Relaxed structures: Hf3Zr2TaN6

The amount of P in Hf3Zr2TaN6 was varied, by putting it in place of one N atom (site 1 of 6) in cells of 48 and 12 atoms. In each cell the atoms and the lattice relaxed.

Hf3Zr2TaN6 (P3m1), relaxed in HSE12:
{"group": "P3m1", "cell": {"a": 3.118, "c": 16.298}, "sites": [["Hf", "1b", "1/3", "2/3", 0.9179], ["Hf", "1c", "2/3", "1/3", 0.0816], ["Hf", "1c", "2/3", "1/3", 0.4179], ["N", "1a", 0, 0, 0.0012], ["N", "1a", 0, 0, 0.1696], ["N", "1a", 0, 0, 0.3298], ["N", "1a", 0, 0, 0.4976], ["N", "1a", 0, 0, 0.666], ["N", "1a", 0, 0, 0.8359], ["Ta", "1b", "1/3", "2/3", 0.2498], ["Zr", "1b", "1/3", "2/3", 0.5823], ["Zr", "1c", "2/3", "1/3", 0.7504]]}

P substituting for N (site 1 of 6) in Hf3Zr2TaN6 (P3m1), 4.17% P, relaxed in r2SCAN:
{"group": "P3m1", "cell": {"a": 6.29, "c": 16.552}, "sites": [["Hf", "1b", "1/3", "2/3", 0.081], ["Hf", "1b", "1/3", "2/3", 0.4177], ["Hf", "1c", "2/3", "1/3", 0.9174], ["Hf", "3d", 0.1739, 0.3477, 0.912], ["Hf", "3d", 0.3336, 0.1668, 0.4183], ["Hf", "3d", 0.3527, 0.1764, 0.0881], ["N", "1a", 0, 0, 0.1758], ["N", "1a", 0, 0, 0.3318], ["N", "1a", 0, 0, 0.4963], ["N", "1a", 0, 0, 0.6639], ["N", "1a", 0, 0, 0.8308], ["N", "3d", 0.0001, 0.5001, 0.3312], ["N", "3d", 0.0001, 0.5001, 0.0017], ["N", "3d", 0.0005, 0.5003, 0.4964], ["N", "3d", 0.0066, 0.5033, 0.1731], ["N", "3d", 0.5001, 0.0001, 0.6644], ["N", "3d", 0.5025, 0.005, 0.8334], ["P", "1a", 0, 0, 0.002], ["Ta", "1c", "2/3", "1/3", 0.2529], ["Ta", "3d", 0.166, 0.332, 0.2521], ["Zr", "1b", "1/3", "2/3", 0.7476], ["Zr", "1c", "2/3", "1/3", 0.5814], ["Zr", "3d", 0.1665, 0.3331, 0.5811], ["Zr", "3d", 0.3332, 0.1666, 0.7489]]}

P substituting for N (site 1 of 6) in Hf3Zr2TaN6 (P3m1), 4.17% P, relaxed in PBEsol:
{"group": "P3m1", "cell": {"a": 6.254, "c": 16.429}, "sites": [["Hf", "1b", "1/3", "2/3", 0.0813], ["Hf", "1b", "1/3", "2/3", 0.4177], ["Hf", "1c", "2/3", "1/3", 0.9176], ["Hf", "3d", 0.1739, 0.3479, 0.9116], ["Hf", "3d", 0.3335, 0.1668, 0.4181], ["Hf", "3d", 0.3516, 0.1758, 0.0886], ["N", "1a", 0, 0, 0.1754], ["N", "1a", 0, 0, 0.3316], ["N", "1a", 0, 0, 0.4968], ["N", "1a", 0, 0, 0.664], ["N", "1a", 0, 0, 0.8308], ["N", "3d", 0.0001, 0.5001, 0.3311], ["N", "3d", 0.0003, 0.5001, 0.4968], ["N", "3d", 0.0065, 0.5032, 0.1736], ["N", "3d", 0.5001, 0.0001, 0.0015], ["N", "3d", 0.5001, 0.0002, 0.6644], ["N", "3d", 0.5024, 0.0048, 0.8326], ["P", "1a", 0, 0, 0.0017], ["Ta", "1c", "2/3", "1/3", 0.2529], ["Ta", "3d", 0.1661, 0.3323, 0.2522], ["Zr", "1b", "1/3", "2/3", 0.7473], ["Zr", "1c", "2/3", "1/3", 0.5816], ["Zr", "3d", 0.1666, 0.3331, 0.5813], ["Zr", "3d", 0.3331, 0.1665, 0.7487]]}

P substituting for N (site 1 of 6) in Hf3Zr2TaN6 (P3m1), 4.17% P, relaxed in HSE12:
{"group": "P3m1", "cell": {"a": 6.276, "c": 16.442}, "sites": [["Hf", "1b", "1/3", "2/3", 0.0807], ["Hf", "1b", "1/3", "2/3", 0.4182], ["Hf", "1c", "2/3", "1/3", 0.9166], ["Hf", "3d", 0.1736, 0.3472, 0.9115], ["Hf", "3d", 0.3339, 0.167, 0.4189], ["Hf", "3d", 0.3536, 0.1768, 0.088], ["N", "1a", 0, 0, 0.1758], ["N", "1a", 0, 0, 0.3322], ["N", "1a", 0, 0, 0.4972], ["N", "1a", 0, 0, 0.6638], ["N", "1a", 0, 0, 0.8298], ["N", "3d", 0, 0.5, 0.3317], ["N", "3d", 0.0007, 0.5004, 0.001], ["N", "3d", 0.0011, 0.5005, 0.4975], ["N", "3d", 0.0065, 0.5032, 0.1731], ["N", "3d", 0.5, 0.0001, 0.6643], ["N", "3d", 0.5021, 0.0041, 0.8325], ["P", "1a", 0, 0, 0.0017], ["Ta", "1c", "2/3", "1/3", 0.2532], ["Ta", "3d", 0.1658, 0.3316, 0.2523], ["Zr", "1b", "1/3", "2/3", 0.7474], ["Zr", "1c", "2/3", "1/3", 0.5813], ["Zr", "3d", 0.1665, 0.3331, 0.5812], ["Zr", "3d", 0.3337, 0.1669, 0.7486]]}

P substituting for N (site 1 of 6) in Hf3Zr2TaN6 (P3m1), 4.17% P, relaxed in HSE06:
{"group": "P3m1", "cell": {"a": 6.28, "c": 16.467}, "sites": [["Hf", "1b", "1/3", "2/3", 0.0809], ["Hf", "1b", "1/3", "2/3", 0.4181], ["Hf", "1c", "2/3", "1/3", 0.9168], ["Hf", "3d", 0.1737, 0.3474, 0.9115], ["Hf", "3d", 0.3339, 0.1669, 0.4188], ["Hf", "3d", 0.3532, 0.1766, 0.0881], ["N", "1a", 0, 0, 0.1758], ["N", "1a", 0, 0, 0.3321], ["N", "1a", 0, 0, 0.4971], ["N", "1a", 0, 0, 0.6638], ["N", "1a", 0, 0, 0.8299], ["N", "3d", 0.0001, 0.5, 0.3316], ["N", "3d", 0.0005, 0.5002, 0.0011], ["N", "3d", 0.0009, 0.5004, 0.4973], ["N", "3d", 0.0063, 0.5032, 0.1733], ["N", "3d", 0.5001, 0.0001, 0.6643], ["N", "3d", 0.5022, 0.0043, 0.8325], ["P", "1a", 0, 0, 0.0017], ["Ta", "1c", "2/3", "1/3", 0.2532], ["Ta", "3d", 0.1659, 0.3317, 0.2523], ["Zr", "1b", "1/3", "2/3", 0.7473], ["Zr", "1c", "2/3", "1/3", 0.5814], ["Zr", "3d", 0.1665, 0.3331, 0.5813], ["Zr", "3d", 0.3335, 0.1668, 0.7486]]}

P substituting for N (site 1 of 6) in Hf3Zr2TaN6 (P3m1), 16.7% P, relaxed in r2SCAN:
12
Lattice="1.5876 -2.7498 0 -3.1752 0 0 0 0 -17.1665" pbc="T T T"
Hf -1.588 -0.917 -15.354
N 0 0 -14.058
Zr 0 -1.833 -12.697
N 0 0 -11.296
Zr -1.588 -0.917 -9.916
N 0 0 -8.524
Hf 0 -1.833 -7.239
N 0 0 -5.812
Ta -1.588 -0.917 -4.502
N 0 0 -3.219
Hf 0 -1.833 -1.788
P 0 0 -0.01

P substituting for N (site 1 of 6) in Hf3Zr2TaN6 (P3m1), 16.7% P, relaxed in PBEsol:
12
Lattice="1.5768 -2.7311 0 -3.1536 0 0 0 0 -17.0579" pbc="T T T"
Hf -1.577 -0.91 -15.244
N 0 0 -13.959
Zr 0 -1.821 -12.607
N 0 0 -11.222
Zr -1.577 -0.91 -9.854
N 0 0 -8.477
Hf 0 -1.821 -7.192
N 0 0 -5.774
Ta -1.577 -0.91 -4.476
N 0 0 -3.202
Hf 0 -1.821 -1.798
P 0 0 -0.014

P substituting for N (site 1 of 6) in Hf3Zr2TaN6 (P3m1), 16.7% P, relaxed in HSE12:
12
Lattice="1.5832 -2.7422 0 -3.1664 0 0 0 0 -17.0704" pbc="T T T"
P 0 0 -17.067
Hf -1.583 -0.914 -15.255
N 0 0 -13.96
Zr 0 -1.828 -12.625
N 0 0 -11.231
Zr -1.583 -0.914 -9.862
N 0 0 -8.492
Hf 0 -1.828 -7.211
N 0 0 -5.792
Ta -1.583 -0.914 -4.483
N 0 0 -3.209
Hf 0 -1.828 -1.771

P substituting for N (site 1 of 6) in Hf3Zr2TaN6 (P3m1), 16.7% P, relaxed in HSE06:
12
Lattice="1.5845 -2.7444 0 -3.169 0 0 0 0 -17.0896" pbc="T T T"
Hf -1.585 -0.915 -15.273
N 0 0 -13.977
Zr 0 -1.83 -12.636
N 0 0 -11.243
Zr -1.585 -0.915 -9.874
N 0 0 -8.5
Hf 0 -1.83 -7.217
N 0 0 -5.796
Ta -1.585 -0.915 -4.487
N 0 0 -3.212
Hf 0 -1.83 -1.777
P 0 0 0
